Relaxed structures: TiNbGaAl

In TiNbGaAl, one Ti atom in 8 was replaced by Mn or Zr. All runs used one cell of 32 atoms, in which the atoms and the lattice relaxed.

TiNbGaAl (Pmmm), relaxed in PBEsol:
{"group": "Pmmm", "cell": {"a": 3.854, "b": 3.982, "c": 4.091}, "sites": [["Al", "1g", 0, 0.5, 0.5], ["Ga", "1d", 0.5, 0, 0.5], ["Nb", "1f", 0.5, 0.5, 0], ["Ti", "1a", 0, 0, 0]]}

TiNbGaAl (Pmmm), relaxed in HSE06:
{"group": "Pmmm", "cell": {"a": 3.902, "b": 4.013, "c": 4.08}, "sites": [["Al", "1g", 0, 0.5, 0.5], ["Ga", "1d", 0.5, 0, 0.5], ["Nb", "1f", 0.5, 0.5, 0], ["Ti", "1a", 0, 0, 0]]}

Mn substituting for Ti in TiNbGaAl (Pmmm), 1 in 8, spin-polarized, relaxed in r2SCAN:
{"group": "Fmmm", "cell": {"a": 8.136, "b": 15.676, "c": 16.01}, "sites": [["Al", "16j", 0.25, 0.25, 0.1251], ["Al", "16n", 0.2479, 0, 0.124], ["Ga", "16k", 0.25, 0.1249, 0.25], ["Ga", "16o", 0.2489, 0.1248, 0], ["Mn", "4a", 0, 0, 0], ["Nb", "16m", 0, 0.1241, 0.3756], ["Nb", "16m", 0, 0.1246, 0.1243], ["Ti", "4b", 0, 0, 0.5], ["Ti", "8c", 0, 0.25, 0.25], ["Ti", "8h", 0, 0.2499, 0], ["Ti", "8i", 0, 0, 0.2496]]}

Mn substituting for Ti in TiNbGaAl (Pmmm), 1 in 8, spin-polarized, relaxed in PBEsol:
{"group": "Fmmm", "cell": {"a": 8.122, "b": 15.497, "c": 15.849}, "sites": [["Al", "16j", 0.25, 0.25, 0.1252], ["Al", "16n", 0.2473, 0, 0.1231], ["Ga", "16k", 0.25, 0.1251, 0.25], ["Ga", "16o", 0.2481, 0.1239, 0], ["Mn", "4a", 0, 0, 0], ["Nb", "16m", 0, 0.1237, 0.1234], ["Nb", "16m", 0, 0.1238, 0.3759], ["Ti", "4b", 0, 0, 0.5], ["Ti", "8c", 0, 0.25, 0.25], ["Ti", "8h", 0, 0.25, 0.5], ["Ti", "8i", 0, 0, 0.2494]]}

Mn substituting for Ti in TiNbGaAl (Pmmm), 1 in 8, spin-polarized, relaxed in HSE06 (doubtful):
{"group": "Fmmm", "cell": {"a": 8.157, "b": 15.649, "c": 16.031}, "sites": [["Al", "16j", 0.25, 0.25, 0.1249], ["Al", "16n", 0.2492, 0, 0.1249], ["Ga", "16k", 0.25, 0.1247, 0.25], ["Ga", "16o", 0.2498, 0.1257, 0.5], ["Mn", "4a", 0, 0, 0], ["Nb", "16m", 0, 0.1243, 0.3753], ["Nb", "16m", 0, 0.1251, 0.1249], ["Ti", "4b", 0, 0, 0.5], ["Ti", "8c", 0, 0.25, 0.25], ["Ti", "8h", 0, 0.2498, 0], ["Ti", "8i", 0, 0, 0.2493]]}

Zr substituting for Ti in TiNbGaAl (Pmmm), 1 in 8, relaxed in r2SCAN:
{"group": "Fmmm", "cell": {"a": 8.18, "b": 15.727, "c": 16.129}, "sites": [["Al", "16j", 0.25, 0.25, 0.1251], ["Al", "16n", 0.2474, 0, 0.3725], ["Ga", "16k", 0.25, 0.1251, 0.25], ["Ga", "16o", 0.2471, 0.1275, 0.5], ["Nb", "16m", 0, 0.1257, 0.3743], ["Nb", "16m", 0, 0.1273, 0.1276], ["Ti", "4b", 0, 0, 0.5], ["Ti", "8c", 0, 0.25, 0.25], ["Ti", "8h", 0, 0.249, 0], ["Ti", "8i", 0, 0, 0.2495], ["Zr", "4a", 0, 0, 0]]}

Zr substituting for Ti in TiNbGaAl (Pmmm), 1 in 8, relaxed in PBEsol:
{"group": "Fmmm", "cell": {"a": 8.179, "b": 15.528, "c": 16.02}, "sites": [["Al", "16j", 0.25, 0.25, 0.1252], ["Al", "16n", 0.2474, 0, 0.3727], ["Ga", "16k", 0.25, 0.1251, 0.25], ["Ga", "16o", 0.247, 0.1274, 0.5], ["Nb", "16m", 0, 0.1257, 0.3743], ["Nb", "16m", 0, 0.1272, 0.1277], ["Ti", "4b", 0, 0, 0.5], ["Ti", "8c", 0, 0.25, 0.25], ["Ti", "8h", 0, 0.2489, 0], ["Ti", "8i", 0, 0, 0.2495], ["Zr", "4a", 0, 0, 0]]}

Zr substituting for Ti in TiNbGaAl (Pmmm), 1 in 8, relaxed in HSE06:
{"group": "Fmmm", "cell": {"a": 8.177, "b": 15.697, "c": 16.134}, "sites": [["Al", "16j", 0.25, 0.25, 0.1251], ["Al", "16n", 0.2476, 0, 0.3727], ["Ga", "16k", 0.25, 0.1251, 0.25], ["Ga", "16o", 0.2472, 0.1273, 0.5], ["Nb", "16m", 0, 0.1258, 0.3744], ["Nb", "16m", 0, 0.1274, 0.1277], ["Ti", "4b", 0, 0, 0.5], ["Ti", "8c", 0, 0.25, 0.25], ["Ti", "8h", 0, 0.2491, 0], ["Ti", "8i", 0, 0, 0.2497], ["Zr", "4a", 0, 0, 0]]}
